Relaxed structures: ZrCo5NiGe6

Biaxial strain was applied to ZrCo5NiGe6 in the (010) plane. Positive strain is tensile. Indices refer to the conventional cell of the ordered crystal (Cmm2). On the hexagonal axes of the simpler crystal in which Co and Ni aren't told apart, (010) is of the type {10-10}. The atoms and the rest of the lattice relaxed, so that the only stress is the imposed one.

ZrCo5NiGe6 (Cmm2), spin-polarized, relaxed in PBEsol (GPAW):
{"group": "Cmm2", "cell": {"a": 5.019, "b": 8.633, "c": 7.723}, "sites": [["Co", "2b", 0, 0.5, 0.7482], ["Co", "4c", 0.25, 0.25, 0.2498], ["Co", "4c", 0.25, 0.25, 0.7514], ["Ge", "2a", 0, 0, 0.3391], ["Ge", "2a", 0, 0, 0.6595], ["Ge", "4e", 0, 0.3302, 0.5019], ["Ge", "4e", 0, 0.3328, 0.999], ["Ni", "2b", 0, 0.5, 0.2506], ["Zr", "2a", 0, 0, 0.9984]]}

ZrCo5NiGe6 (Cmm2), -2% biaxial strain in the (010) plane, spin-polarized, relaxed in r2SCAN (VASP):
{"group": "Cmm2", "cell": {"a": 4.985, "b": 8.788, "c": 7.579}, "sites": [["Co", "2b", 0, 0.5, 0.7481], ["Co", "4c", 0.25, 0.25, 0.25], ["Co", "4c", 0.25, 0.25, 0.7508], ["Ge", "2a", 0, 0, 0.3398], ["Ge", "2a", 0, 0, 0.6588], ["Ge", "4e", 0, 0.3302, 0.5014], ["Ge", "4e", 0, 0.3323, 0.9993], ["Ni", "2b", 0, 0.5, 0.2511], ["Zr", "2a", 0, 0, 0.9992]]}

ZrCo5NiGe6 (Cmm2), -2% biaxial strain in the (010) plane, spin-polarized, relaxed in PBEsol (GPAW):
{"group": "Cmm2", "cell": {"a": 4.918, "b": 8.766, "c": 7.568}, "sites": [["Co", "2b", 0, 0.5, 0.7492], ["Co", "4c", 0.25, 0.25, 0.2499], ["Co", "4c", 0.25, 0.25, 0.7511], ["Ge", "2a", 0, 0, 0.3395], ["Ge", "2a", 0, 0, 0.6589], ["Ge", "4e", 0, 0.3307, 0.5015], ["Ge", "4e", 0, 0.3319, 0.9994], ["Ni", "2b", 0, 0.5, 0.2501], ["Zr", "2a", 0, 0, 0.9985]]}

ZrCo5NiGe6 (Cmm2), -1% biaxial strain in the (010) plane, spin-polarized, relaxed in r2SCAN (VASP):
{"group": "Cmm2", "cell": {"a": 5.036, "b": 8.723, "c": 7.656}, "sites": [["Co", "2b", 0, 0.5, 0.7477], ["Co", "4c", 0.25, 0.25, 0.2498], ["Co", "4c", 0.25, 0.25, 0.7508], ["Ge", "2a", 0, 0, 0.3397], ["Ge", "2a", 0, 0, 0.6591], ["Ge", "4e", 0, 0.3299, 0.5015], ["Ge", "4e", 0, 0.3329, 0.9992], ["Ni", "2b", 0, 0.5, 0.2515], ["Zr", "2a", 0, 0, 0.9992]]}

ZrCo5NiGe6 (Cmm2), -1% biaxial strain in the (010) plane, spin-polarized, relaxed in PBEsol (GPAW):
{"group": "Cmm2", "cell": {"a": 4.969, "b": 8.698, "c": 7.646}, "sites": [["Co", "2b", 0, 0.5, 0.7487], ["Co", "4c", 0.25, 0.25, 0.2498], ["Co", "4c", 0.25, 0.25, 0.7512], ["Ge", "2a", 0, 0, 0.3393], ["Ge", "2a", 0, 0, 0.6592], ["Ge", "4e", 0, 0.3304, 0.5017], ["Ge", "4e", 0, 0.3322, 0.9992], ["Ni", "2b", 0, 0.5, 0.2503], ["Zr", "2a", 0, 0, 0.9985]]}

ZrCo5NiGe6 (Cmm2), +1% biaxial strain in the (010) plane, spin-polarized, relaxed in r2SCAN (VASP):
{"group": "Cmm2", "cell": {"a": 5.138, "b": 8.599, "c": 7.811}, "sites": [["Co", "2b", 0, 0.5, 0.7485], ["Co", "4c", 0.25, 0.25, 0.2493], ["Co", "4c", 0.25, 0.25, 0.7513], ["Ge", "2a", 0, 0, 0.3393], ["Ge", "2a", 0, 0, 0.6572], ["Ge", "4e", 0, 0.3286, 0.4997], ["Ge", "4e", 0, 0.3331, 0.0015], ["Ni", "2b", 0, 0.5, 0.2531], ["Zr", "2a", 0, 0, 0.9983]]}

ZrCo5NiGe6 (Cmm2), +1% biaxial strain in the (010) plane, spin-polarized, relaxed in PBEsol (GPAW):
{"group": "Cmm2", "cell": {"a": 5.069, "b": 8.57, "c": 7.8}, "sites": [["Co", "2b", 0, 0.5, 0.7476], ["Co", "4c", 0.25, 0.25, 0.2499], ["Co", "4c", 0.25, 0.25, 0.7516], ["Ge", "2a", 0, 0, 0.3389], ["Ge", "2a", 0, 0, 0.6598], ["Ge", "4e", 0, 0.3301, 0.5021], ["Ge", "4e", 0, 0.3335, 0.9988], ["Ni", "2b", 0, 0.5, 0.2507], ["Zr", "2a", 0, 0, 0.9982]]}

ZrCo5NiGe6 (Cmm2), +2% biaxial strain in the (010) plane, other dimensions held, spin-polarized, relaxed in r2SCAN (VASP):
{"group": "Cmm2", "cell": {"a": 5.188, "b": 8.666, "c": 7.888}, "sites": [["Co", "2b", 0, 0.5, 0.7491], ["Co", "4c", 0.25, 0.25, 0.2488], ["Co", "4c", 0.25, 0.25, 0.7506], ["Ge", "2a", 0, 0, 0.3411], ["Ge", "2a", 0, 0, 0.658], ["Ge", "4e", 0, 0.3308, 0.5007], ["Ge", "4e", 0, 0.3334, 0.9998], ["Ni", "2b", 0, 0.5, 0.2526], ["Zr", "2a", 0, 0, 0.9996]]}

ZrCo5NiGe6 (Cmm2), +2% biaxial strain in the (010) plane, other dimensions held, spin-polarized, relaxed in PBEsol (GPAW):
{"group": "Cmm2", "cell": {"a": 5.119, "b": 8.633, "c": 7.877}, "sites": [["Co", "2b", 0, 0.5, 0.7474], ["Co", "4c", 0.25, 0.25, 0.2501], ["Co", "4c", 0.25, 0.25, 0.7516], ["Ge", "2a", 0, 0, 0.3384], ["Ge", "2a", 0, 0, 0.6602], ["Ge", "4e", 0, 0.3301, 0.5023], ["Ge", "4e", 0, 0.3335, 0.9987], ["Ni", "2b", 0, 0.5, 0.2505], ["Zr", "2a", 0, 0, 0.9982]]}
